Relaxed structures: Fe3Al

A uniaxial stress strained Fe3Al along [110]. Positive strain is tensile. The atoms and the rest of the lattice relaxed, so that the only stress is the imposed one.

Fe3Al (Fm-3m), spin-polarized, relaxed in LDA (our DFT code):
{"group": "Fm-3m", "cell": {"a": 5.577}, "sites": [["Al", "4b", 0, 0, 0.5], ["Fe", "4a", 0, 0, 0], ["Fe", "8c", 0.25, 0.25, 0.25]]}

Fe3Al (Fm-3m), spin-polarized, relaxed in MS-B86bl (VASP):
{"group": "Fm-3m", "cell": {"a": 5.74}, "sites": [["Al", "4b", 0, 0, 0.5], ["Fe", "4a", 0, 0, 0], ["Fe", "8c", 0.25, 0.25, 0.25]]}

Fe3Al (Fm-3m), -0.75% uniaxial strain along [110], spin-polarized, relaxed in PBEsol (VASP):
{"group": "Immm", "cell": {"a": 3.973, "b": 3.994, "c": 5.704}, "sites": [["Al", "2c", 0, 0, 0.5], ["Fe", "2a", 0, 0, 0], ["Fe", "4j", 0, 0.5, 0.2502]]}

Fe3Al (Fm-3m), -0.75% uniaxial strain along [110], spin-polarized, relaxed in LDA (our DFT code):
{"group": "Immm", "cell": {"a": 3.913, "b": 3.935, "c": 5.612}, "sites": [["Al", "2c", 0, 0, 0.5], ["Fe", "2a", 0, 0, 0], ["Fe", "4j", 0, 0.5, 0.2502]]}

Fe3Al (Fm-3m), -0.75% uniaxial strain along [110], spin-polarized, relaxed in r2SCAN (our DFT code) (doubtful):
{"group": "Immm", "cell": {"a": 3.911, "b": 4.062, "c": 6.163}, "sites": [["Al", "2c", 0, 0, 0.5], ["Fe", "2a", 0, 0, 0], ["Fe", "4j", 0, 0.5, 0.2527]]}

Fe3Al (Fm-3m), -0.75% uniaxial strain along [110], spin-polarized, relaxed in MS-B86bl (VASP) (doubtful: the cells may differ in a second way, such as a distortion that only some of them made, so their differences needn't come from the stated change):
{"group": "Immm", "cell": {"a": 3.829, "b": 4.028, "c": 6.278}, "sites": [["Al", "2c", 0, 0, 0.5], ["Fe", "2a", 0, 0, 0], ["Fe", "4j", 0, 0.5, 0.2532]]}

Fe3Al (Fm-3m), +0.75% uniaxial strain along [110], spin-polarized, relaxed in PBEsol (VASP):
{"group": "Immm", "cell": {"a": 4.014, "b": 4.034, "c": 5.621}, "sites": [["Al", "2c", 0, 0, 0.5], ["Fe", "2a", 0, 0, 0], ["Fe", "4j", 0, 0.5, 0.2502]]}

Fe3Al (Fm-3m), +0.75% uniaxial strain along [110], spin-polarized, relaxed in LDA (our DFT code):
{"group": "Immm", "cell": {"a": 3.95, "b": 3.973, "c": 5.543}, "sites": [["Al", "2c", 0, 0, 0.5], ["Fe", "2a", 0, 0, 0], ["Fe", "4j", 0, 0.5, 0.2502]]}

Fe3Al (Fm-3m), +0.75% uniaxial strain along [110], spin-polarized, relaxed in MS-B86bl (VASP) (doubtful: the cells may differ in a second way, such as a distortion that only some of them made, so their differences needn't come from the stated change):
{"group": "Immm", "cell": {"a": 4.089, "b": 4.212, "c": 5.456}, "sites": [["Al", "2c", 0, 0, 0.5], ["Fe", "2a", 0, 0, 0], ["Fe", "4j", 0, 0.5, 0.2497]]}

Fe3Al (Fm-3m), +1.5% uniaxial strain along [110], spin-polarized, relaxed in PBEsol (VASP):
{"group": "Immm", "cell": {"a": 4.024, "b": 4.064, "c": 5.583}, "sites": [["Al", "2c", 0, 0, 0.5], ["Fe", "2a", 0, 0, 0], ["Fe", "4j", 0, 0.5, 0.2503]]}

Fe3Al (Fm-3m), +1.5% uniaxial strain along [110], spin-polarized, relaxed in LDA (our DFT code):
{"group": "Immm", "cell": {"a": 3.956, "b": 4.002, "c": 5.512}, "sites": [["Al", "2c", 0, 0, 0.5], ["Fe", "2a", 0, 0, 0], ["Fe", "4j", 0, 0.5, 0.2505]]}

Fe3Al (Fm-3m), +1.5% uniaxial strain along [110], spin-polarized, relaxed in r2SCAN (our DFT code) (doubtful):
{"group": "Immm", "cell": {"a": 4.154, "b": 4.212, "c": 5.495}, "sites": [["Al", "2c", 0, 0, 0.5], ["Fe", "2a", 0, 0, 0], ["Fe", "4j", 0, 0.5, 0.2502]]}

Fe3Al (Fm-3m), +1.5% uniaxial strain along [110], spin-polarized, relaxed in MS-B86bl (VASP) (doubtful: the cells may differ in a second way, such as a distortion that only some of them made, so their differences needn't come from the stated change):
{"group": "Immm", "cell": {"a": 4.12, "b": 4.224, "c": 5.424}, "sites": [["Al", "2c", 0, 0, 0.5], ["Fe", "2a", 0, 0, 0], ["Fe", "4j", 0, 0.5, 0.2495]]}

Fe3Al (Fm-3m), +1.5% uniaxial strain along [110], other dimensions held, spin-polarized, relaxed in PBEsol (VASP):
{"group": "Immm", "cell": {"a": 4.004, "b": 4.064, "c": 5.662}, "sites": [["Al", "2c", 0, 0, 0.5], ["Fe", "2a", 0, 0, 0], ["Fe", "4j", 0, 0.5, 0.2504]]}

Fe3Al (Fm-3m), +1.5% uniaxial strain along [110], other dimensions held, spin-polarized, relaxed in LDA (our DFT code):
{"group": "Immm", "cell": {"a": 3.943, "b": 4.002, "c": 5.576}, "sites": [["Al", "2c", 0, 0, 0.5], ["Fe", "2a", 0, 0, 0], ["Fe", "4j", 0, 0.5, 0.2507]]}

Fe3Al (Fm-3m), +1.5% uniaxial strain along [110], other dimensions held, spin-polarized, relaxed in r2SCAN (our DFT code) (doubtful):
{"group": "Immm", "cell": {"a": 4.093, "b": 4.154, "c": 5.788}, "sites": [["Al", "2c", 0, 0, 0.5], ["Fe", "2a", 0, 0, 0], ["Fe", "4j", 0, 0.5, 0.2502]]}

Fe3Al (Fm-3m), +1.5% uniaxial strain along [110], other dimensions held, spin-polarized, relaxed in MS-B86bl (VASP):
{"group": "Immm", "cell": {"a": 4.059, "b": 4.12, "c": 5.74}, "sites": [["Al", "2c", 0, 0, 0.5], ["Fe", "2a", 0, 0, 0], ["Fe", "4j", 0, 0.5, 0.2501]]}
